Relaxed structures: MgZnO2

Hydrostatic pressure was applied to MgZnO2. The atoms and the lattice relaxed at each pressure.

MgZnO2 (C2/m), at 4 GPa, relaxed in r2SCAN (VASP):
{"group": "C2/m", "cell": {"a": 19.514, "b": 2.976, "c": 5.15, "beta": 95.03}, "sites": [["Mg", "4i", 0.1257, 0, 0.8743], ["Mg", "4i", 0.2489, 0, 0.2496], ["O", "4i", 0.0637, 0, 0.185], ["O", "4i", 0.0644, 0.5, 0.691], ["O", "4i", 0.1883, 0.5, 0.0578], ["O", "4i", 0.1899, 0, 0.5681], ["Zn", "2b", 0, 0.5, 0], ["Zn", "2c", 0, 0, 0.5], ["Zn", "4i", 0.1264, 0.5, 0.3758]]}

MgZnO2 (C2/m), at 4 GPa, relaxed in PBEsol (VASP):
{"group": "C2/m", "cell": {"a": 19.523, "b": 2.981, "c": 5.154, "beta": 95.05}, "sites": [["Mg", "4i", 0.1254, 0, 0.8742], ["Mg", "4i", 0.2487, 0, 0.2497], ["O", "4i", 0.0635, 0, 0.1857], ["O", "4i", 0.0641, 0.5, 0.6906], ["O", "4i", 0.1882, 0.5, 0.0578], ["O", "4i", 0.1897, 0, 0.5679], ["Zn", "2b", 0, 0.5, 0], ["Zn", "2c", 0, 0, 0.5], ["Zn", "4i", 0.1264, 0.5, 0.376]]}

MgZnO2 (C2/m), at 8 GPa, relaxed in r2SCAN (VASP):
{"group": "C2/m", "cell": {"a": 19.389, "b": 2.957, "c": 5.118, "beta": 95.03}, "sites": [["Mg", "4i", 0.1257, 0, 0.8743], ["Mg", "4i", 0.2489, 0, 0.2495], ["O", "4i", 0.0637, 0, 0.1849], ["O", "4i", 0.0644, 0.5, 0.6911], ["O", "4i", 0.1884, 0.5, 0.0576], ["O", "4i", 0.19, 0, 0.5684], ["Zn", "2b", 0, 0.5, 0], ["Zn", "2c", 0, 0, 0.5], ["Zn", "4i", 0.1265, 0.5, 0.3759]]}

MgZnO2 (C2/m), at 8 GPa, relaxed in PBEsol (VASP):
{"group": "C2/m", "cell": {"a": 19.393, "b": 2.961, "c": 5.12, "beta": 95.05}, "sites": [["Mg", "4i", 0.1254, 0, 0.8742], ["Mg", "4i", 0.2487, 0, 0.2496], ["O", "4i", 0.0636, 0, 0.1856], ["O", "4i", 0.0642, 0.5, 0.6907], ["O", "4i", 0.1883, 0.5, 0.0576], ["O", "4i", 0.1898, 0, 0.5682], ["Zn", "2b", 0, 0.5, 0], ["Zn", "2c", 0, 0, 0.5], ["Zn", "4i", 0.1265, 0.5, 0.3761]]}

MgZnO2 (C2/m), at 16 GPa, relaxed in r2SCAN (VASP):
{"group": "C2/m", "cell": {"a": 19.17, "b": 2.923, "c": 5.06, "beta": 95.04}, "sites": [["Mg", "4i", 0.1258, 0, 0.8744], ["Mg", "4i", 0.2488, 0, 0.2493], ["O", "4i", 0.0639, 0, 0.1849], ["O", "4i", 0.0646, 0.5, 0.6913], ["O", "4i", 0.1884, 0.5, 0.0573], ["O", "4i", 0.1901, 0, 0.5689], ["Zn", "2b", 0, 0.5, 0], ["Zn", "2c", 0, 0, 0.5], ["Zn", "4i", 0.1267, 0.5, 0.3762]]}

MgZnO2 (C2/m), at 16 GPa, relaxed in PBEsol (VASP):
{"group": "C2/m", "cell": {"a": 19.165, "b": 2.926, "c": 5.059, "beta": 95.06}, "sites": [["Mg", "4i", 0.1255, 0, 0.8741], ["Mg", "4i", 0.2487, 0, 0.2494], ["O", "4i", 0.0638, 0, 0.1854], ["O", "4i", 0.0643, 0.5, 0.6908], ["O", "4i", 0.1883, 0.5, 0.0571], ["O", "4i", 0.19, 0, 0.5687], ["Zn", "2b", 0, 0.5, 0], ["Zn", "2c", 0, 0, 0.5], ["Zn", "4i", 0.1267, 0.5, 0.3762]]}
